Computed properties of TaTi2NiSi4 (Pm)

This crystal was built from ZrTi2NiSi4 (Pm; itself made from TiSi by substitution) by replacing Zr by Ta.

Structure relaxed by PBE in the program VASP. Relaxed separately: the machine-learned potential PET-OMat-S.

Computing times, on virtual CPUs of a shared server
Method | k-points | One run
PBE (VASP) | 8×11×6 | 3.6 min on 2 CPUs
LAK (VASP) | 8×11×6 | 5.2 min on 12 CPUs
PET-OMat-S | n/a | under 1 s on 1 CPU
One run is the wall time to compute the 8-atom cell from scratch, at fixed geometry with those k-points, plus any analysis of its bands, orbitals and charges, which differs between methods.

The density of states is a broadened average over interpolated bands, and can be 20% or more from the value at the Fermi level itself. The properties listed below are for a state with no moment on Ni. A review of the runs doubts the density of states, as the average over energy may be far from the value at the Fermi level itself, and can even change the other way.

The crystal is monoclinic (Pm). Its primitive cell in extended XYZ format, in Å:
8
Lattice="4.9458 0 -0.1496 0 -3.7385 0 0.8747 0 -6.258" pbc="T T T"
Si 4.945 -1.869 -3.434
Si 1.449 0 -2.822
Si 1.473 0 -0.136
Si 2.986 -1.869 -0.508
Ti 3.804 0 -2.116
Ti 4.923 0 -5.256
Ni 0.305 -1.869 -0.645
Ta 2.523 -1.869 -4.455

Formation energy (eV/atom): PBE gives −0.495, PET-OMat-S gives −0.487
Volume per atom (Å³): PBE gives 14.40, PET-OMat-S gives 14.33
Bulk modulus (GPa): PET-OMat-S gives 154
Density of states at E_F (states/eV per atom): PBE gives 0.51

It has no band gap in PBE.

At 0 K, PET-OMat-S finds no imaginary vibration in a supercell of 64 atoms.